Relaxed structures: GaBAs2

One point defect at a time was put into GaBAs2: Ga-on-B antisite (site 1 of 2); As-on-Ga antisite (site 2 of 2); Cu interstitial. The perfect cell has 32 atoms. Its lattice was held, and the atoms relaxed.

GaBAs2 (Fmm2), relaxed in r2SCAN (VASP):
{"group": "Fmm2", "cell": {"a": 7.405, "b": 14.856, "c": 10.379}, "sites": [["As", "4a", 0, 0, 0.0139], ["As", "4a", 0, 0, 0.5284], ["As", "8c", 0, 0.232, 0.4827], ["As", "16e", 0.2269, 0.1377, 0.7496], ["B", "8b", 0.25, 0.25, 0.3705], ["B", "8c", 0, 0.127, 0.6257], ["Ga", "8c", 0, 0.14, 0.1246], ["Ga", "8d", 0.2489, 0, 0.3762]]}

GaBAs2 (Fmm2), relaxed in PBEsol (VASP):
{"group": "Fmm2", "cell": {"a": 7.382, "b": 14.82, "c": 10.347}, "sites": [["As", "4a", 0, 0, 0.0146], ["As", "4a", 0, 0, 0.5293], ["As", "8c", 0, 0.231, 0.4818], ["As", "16e", 0.226, 0.1381, 0.7496], ["B", "8b", 0.25, 0.25, 0.3711], ["B", "8c", 0, 0.127, 0.6254], ["Ga", "8c", 0, 0.1409, 0.1248], ["Ga", "8d", 0.2484, 0, 0.3758]]}

GaBAs2 (Fmm2), relaxed in vdW-DF2 (VASP):
{"group": "Fmm2", "cell": {"a": 7.675, "b": 15.374, "c": 10.734}, "sites": [["As", "4a", 0, 0, 0.0143], ["As", "4a", 0, 0, 0.5303], ["As", "8c", 0, 0.2315, 0.4821], ["As", "16e", 0.2263, 0.1383, 0.7494], ["B", "8b", 0.25, 0.25, 0.3684], ["B", "8c", 0, 0.1274, 0.6267], ["Ga", "8c", 0, 0.1404, 0.1243], ["Ga", "8d", 0.2495, 0, 0.3774]]}

A neutral Ga-on-B antisite (site 1 of 2) in GaBAs2 (Fmm2), 32-atom cell, relaxed in r2SCAN (VASP):
32
Lattice="7.405 0 0 0 7.4278 -5.1893 0 7.4278 5.1893" pbc="T T T"
Ga 1.83 7.447 -3.839
Ga 5.575 7.447 -3.839
As 1.682 5.364 -2.585
As 5.723 5.364 -2.585
As 1.665 9.515 -2.589
As 5.74 9.515 -2.589
Ga 0 1.987 -1.287
B 3.702 1.966 -1.269
Ga 3.702 5.378 -1.301
B 0 5.533 -1.321
B 0 9.351 -1.314
Ga 3.702 9.519 -1.309
Ga 0 12.743 -1.293
Ga 3.702 13 -1.278
As 0 7.458 -0.351
As 3.702 7.443 -0.171
As 3.702 0.225 -0.132
As 0 3.922 0.093
As 3.702 3.51 0.166
As 0 10.855 0.204
As 3.702 11.248 0.348
Ga 1.821 7.461 1.226
Ga 5.584 7.461 1.226
B 1.802 3.696 1.268
B 5.603 3.696 1.268
B 1.834 11.081 1.41
B 5.571 11.081 1.41
As 1.861 5.384 2.437
As 5.544 5.384 2.437
As 2.013 9.428 2.644
As 5.392 9.428 2.644
As 0 7.371 5.077

A neutral Ga-on-B antisite (site 1 of 2) in GaBAs2 (Fmm2), 32-atom cell, relaxed in PBEsol (VASP):
32
Lattice="7.3825 0 0 0 7.4102 -5.1736 0 7.4102 5.1736" pbc="T T T"
Ga 1.827 7.43 -3.819
Ga 5.556 7.43 -3.819
As 1.671 5.344 -2.577
As 5.712 5.344 -2.577
As 1.653 9.502 -2.582
As 5.729 9.502 -2.582
Ga 0 1.986 -1.282
B 3.691 1.966 -1.264
Ga 3.691 5.357 -1.297
B 0 5.521 -1.316
B 0 9.331 -1.308
Ga 3.691 9.514 -1.309
Ga 0 12.694 -1.284
Ga 3.691 12.97 -1.273
As 0 7.44 -0.365
As 3.691 7.43 -0.18
As 3.691 0.233 -0.134
As 0 3.923 0.095
As 3.691 3.494 0.175
As 0 10.811 0.217
As 3.691 11.23 0.364
Ga 1.811 7.446 1.221
Ga 5.572 7.446 1.221
B 1.797 3.686 1.254
B 5.585 3.686 1.254
B 1.824 11.052 1.404
B 5.558 11.052 1.404
As 1.855 5.367 2.424
As 5.528 5.367 2.424
As 2.012 9.407 2.638
As 5.37 9.407 2.638
As 0 7.347 5.059

A neutral Ga-on-B antisite (site 1 of 2) in GaBAs2 (Fmm2), 32-atom cell, relaxed in vdW-DF2 (VASP):
32
Lattice="7.6749 0 0 0 7.6868 -5.3669 0 7.6868 5.3669" pbc="T T T"
Ga 1.892 7.713 -3.986
Ga 5.782 7.713 -3.986
As 1.739 5.544 -2.672
As 5.936 5.544 -2.672
As 1.719 9.856 -2.675
As 5.956 9.856 -2.675
B 0 5.715 -1.382
B 0 9.68 -1.368
B 3.837 2.039 -1.309
Ga 0 2.063 -1.332
Ga 3.837 5.558 -1.34
Ga 3.837 9.852 -1.345
Ga 0 13.181 -1.337
Ga 3.837 13.448 -1.329
As 0 7.718 -0.384
As 3.837 0.243 -0.155
As 3.837 7.699 -0.178
As 0 4.062 0.1
As 3.837 3.625 0.177
As 0 11.223 0.217
As 3.837 11.641 0.376
B 1.855 3.83 1.331
B 5.82 3.83 1.331
Ga 1.889 7.719 1.254
Ga 5.786 7.719 1.254
B 1.91 11.465 1.483
B 5.765 11.465 1.483
As 1.925 5.563 2.517
As 5.749 5.563 2.517
As 2.091 9.766 2.738
As 5.584 9.766 2.738
As 0 7.63 5.244

A neutral As-on-Ga antisite (site 2 of 2) in GaBAs2 (Fmm2), 32-atom cell, relaxed in r2SCAN (VASP):
32
Lattice="7.405 0 0 0 7.4278 -5.1893 0 7.4278 5.1893" pbc="T T T"
As 7.183 7.428 -5.186
Ga 1.793 7.428 -3.92
As 5.24 7.428 -3.72
As 1.755 5.387 -2.593
As 1.755 9.469 -2.593
As 5.851 5.242 -2.528
As 5.851 9.613 -2.528
Ga 7.348 2.053 -1.261
Ga 3.784 5.322 -1.297
B 0.097 5.511 -1.293
B 0.097 9.345 -1.293
Ga 3.784 9.534 -1.297
Ga 7.348 12.803 -1.261
As 0.044 7.428 -0.308
As 3.75 7.428 -0.183
As 3.714 3.428 0.181
As 0.04 3.973 0.181
As 0.04 10.883 0.181
As 3.714 11.428 0.181
B 1.851 3.699 1.343
B 5.603 3.75 1.334
Ga 1.884 7.428 1.259
Ga 5.594 7.428 1.262
B 5.603 11.106 1.334
B 1.851 11.157 1.343
As 1.977 5.379 2.586
As 5.363 5.403 2.576
As 1.977 9.477 2.586
As 5.363 9.452 2.576
B 3.656 5.535 3.82
B 3.656 9.321 3.82
As 3.509 7.428 4.699

A neutral As-on-Ga antisite (site 2 of 2) in GaBAs2 (Fmm2), 32-atom cell, relaxed in PBEsol (VASP):
32
Lattice="7.3825 0 0 0 7.4102 -5.1736 0 7.4102 5.1736" pbc="T T T"
As 7.135 7.41 -5.159
Ga 1.783 7.41 -3.908
As 5.178 7.41 -3.683
As 1.75 5.37 -2.588
As 1.75 9.451 -2.588
As 5.845 5.226 -2.527
As 5.845 9.594 -2.527
Ga 7.325 2.05 -1.252
Ga 3.78 5.296 -1.296
B 0.103 5.503 -1.288
B 0.103 9.317 -1.288
Ga 3.78 9.525 -1.296
Ga 7.325 12.77 -1.252
As 0.049 7.41 -0.316
As 3.742 7.41 -0.198
As 3.704 3.407 0.192
As 0.041 3.977 0.184
As 0.041 10.843 0.184
As 3.704 11.413 0.192
B 1.846 3.691 1.332
B 5.584 3.74 1.316
Ga 1.882 7.41 1.259
Ga 5.581 7.41 1.26
B 1.846 11.13 1.332
B 5.584 11.081 1.316
As 1.977 5.361 2.581
As 5.343 5.381 2.568
As 5.343 9.439 2.568
As 1.977 9.459 2.581
B 3.65 5.515 3.814
B 3.65 9.306 3.814
As 3.489 7.41 4.673

A neutral As-on-Ga antisite (site 2 of 2) in GaBAs2 (Fmm2), 32-atom cell, relaxed in vdW-DF2 (VASP):
32
Lattice="7.6749 0 0 0 7.6868 -5.3669 0 7.6868 5.3669" pbc="T T T"
Ga 1.883 7.687 -4.046
As 5.504 7.687 -3.897
As 1.798 5.556 -2.674
As 1.798 9.817 -2.674
As 6.051 5.419 -2.614
As 6.051 9.955 -2.614
Ga 7.62 2.14 -1.307
Ga 3.906 5.499 -1.332
B 0.081 5.687 -1.348
B 0.081 9.686 -1.348
Ga 3.906 9.875 -1.332
Ga 7.62 13.233 -1.307
As 0.033 7.687 -0.346
As 3.874 7.687 -0.191
As 3.844 3.537 0.196
As 0.037 4.121 0.202
As 0.037 11.252 0.202
As 3.844 11.836 0.196
Ga 1.939 7.687 1.283
Ga 5.787 7.687 1.285
B 1.915 3.831 1.406
B 5.81 3.889 1.416
B 1.915 11.543 1.406
B 5.81 11.484 1.416
As 2.058 5.559 2.673
As 5.552 5.592 2.667
As 2.058 9.815 2.673
As 5.552 9.782 2.667
B 3.786 5.733 3.939
B 3.786 9.64 3.939
As 3.677 7.687 4.866
As 7.514 7.687 5.336

A neutral Cu interstitial in GaBAs2 (Fmm2), 32-atom cell, relaxed in r2SCAN (VASP):
33
Lattice="7.405 0 0 0 7.4278 -5.1893 0 7.4278 5.1893" pbc="T T T"
Ga 1.909 7.384 -3.915
Ga 5.496 7.384 -3.915
As 1.692 5.326 -2.642
As 5.712 5.326 -2.642
As 1.691 9.444 -2.643
As 5.714 9.444 -2.643
B 0 5.502 -1.403
B 0 9.264 -1.404
Ga 0 2.113 -1.27
Ga 3.702 5.289 -1.328
Ga 3.702 9.482 -1.332
Ga 0 12.638 -1.266
B 3.702 12.906 -1.331
As 0 7.383 -0.468
As 3.702 7.386 -0.186
As 3.702 3.409 0.155
As 0 4.003 0.169
As 0 10.757 0.176
As 3.702 11.36 0.154
Ga 1.817 7.389 1.193
Ga 5.588 7.389 1.193
B 1.873 3.678 1.307
B 5.532 3.678 1.307
B 1.876 11.091 1.309
B 5.529 11.091 1.309
As 2.038 5.317 2.578
As 5.367 5.317 2.578
As 2.039 9.454 2.58
As 5.366 9.454 2.58
Cu 0 7.364 2.726
B 3.702 9.292 3.86
As 3.702 7.385 4.844
As 0 7.379 5.105

A neutral Cu interstitial in GaBAs2 (Fmm2), 32-atom cell, relaxed in PBEsol (VASP):
33
Lattice="7.3825 0 0 0 7.4102 -5.1736 0 7.4102 5.1736" pbc="T T T"
Ga 1.921 7.367 -3.888
Ga 5.462 7.367 -3.888
As 1.672 5.3 -2.632
As 5.711 5.3 -2.632
As 1.672 9.434 -2.632
As 5.71 9.434 -2.632
B 0 5.477 -1.38
B 0 9.254 -1.381
Ga 0 2.12 -1.262
Ga 3.691 5.238 -1.339
Ga 3.691 9.494 -1.338
Ga 0 12.602 -1.255
B 3.691 12.885 -1.329
As 0 7.366 -0.45
As 3.691 7.366 -0.243
As 3.691 3.376 0.168
As 0 4.008 0.183
As 0 10.718 0.188
As 3.691 11.358 0.167
Ga 1.844 7.369 1.184
Ga 5.538 7.369 1.184
B 1.851 3.672 1.296
B 5.531 3.672 1.296
B 1.853 11.062 1.297
B 5.529 11.062 1.297
As 2.031 5.305 2.568
As 5.351 5.305 2.568
As 2.033 9.428 2.568
As 5.349 9.428 2.568
Cu 0 7.35 2.712
B 3.691 9.258 3.845
As 3.691 7.367 4.809
As 0 7.365 5.097

A neutral Cu interstitial in GaBAs2 (Fmm2), 32-atom cell, relaxed in vdW-DF2 (VASP):
33
Lattice="7.6749 0 0 0 7.6868 -5.3669 0 7.6868 5.3669" pbc="T T T"
Ga 1.981 7.639 -4.073
Ga 5.694 7.639 -4.073
As 1.75 5.507 -2.733
As 5.925 5.507 -2.733
As 1.75 9.772 -2.733
As 5.925 9.772 -2.733
B 0 5.697 -1.472
B 0 9.584 -1.472
Ga 3.837 5.475 -1.362
Ga 3.837 9.806 -1.361
B 3.837 13.34 -1.388
Ga 0 2.216 -1.314
Ga 0 13.071 -1.32
As 0 7.64 -0.51
As 3.837 7.641 -0.169
As 3.837 3.515 0.166
As 0 4.154 0.187
As 0 11.13 0.183
As 3.837 11.765 0.166
Ga 1.878 7.639 1.243
Ga 5.797 7.639 1.243
B 1.953 3.792 1.376
B 5.722 3.792 1.376
B 1.951 11.488 1.374
B 5.724 11.488 1.374
As 2.126 5.47 2.671
As 5.549 5.47 2.671
As 2.125 9.81 2.671
As 5.55 9.81 2.671
Cu 0 7.653 2.815
B 3.837 9.627 3.979
As 3.837 7.64 4.974
As 0 7.64 5.271
